Trigonal Al2B5N4As3 from first principles

The starting structure is that of BN (F-43m), with 3/7 of the N replaced by As and 2/7 of the B replaced by Al in one ordered arrangement.

We optimised the atoms and lattice with plane-wave r2SCAN+rVV10 in VASP, keeping the symmetry.

Computing times, on virtual CPUs of a shared Intel Xeon server
Method | k-points | One run
r2SCAN+rVV10 (VASP) | 13×13×13 | 4.8 min on 16 CPUs
One run is the wall time to compute the 14-atom cell from scratch, at fixed geometry with those k-points, plus any analysis of its bands, orbitals and charges, which differs between methods.

A machine-learned potential finds that this structure, once disturbed, distorts and gains at least 16 meV per atom. The density of states is a broadened average over interpolated bands, and can be 20% or more from the value at the Fermi level itself.

The crystal is trigonal (R3m). Its primitive cell in POSCAR format:
Al2B5N4As3
1.0
1.4541 2.5186 0
-1.4541 2.5186 0
0 -1.6791 20.5826
B N Al As
5 4 2 3
Direct
0.028 0.028 0.0841
0.8431 0.8431 0.5292
0.1427 0.1427 0.4282
0.4275 0.4275 0.2825
0.7278 0.7278 0.1834
0.8672 0.8672 0.6015
0.1673 0.1673 0.502
0.7528 0.7528 0.2585
0.0531 0.0531 0.1592
0.3029 0.3029 0.9088
0.5462 0.5462 0.6386
0.3449 0.3449 0.0346
0.5856 0.5856 0.7569
0.4609 0.4609 0.3826

Method | Formation energy (eV/atom) | Volume per atom (Å³) | Density of states within 0.4 eV of E_F (states/eV per atom)
r2SCAN+rVV10 | −0.305 | 10.77 | 0.11

It has no band gap in r2SCAN+rVV10, and the states at the Fermi level are mainly As p and B p.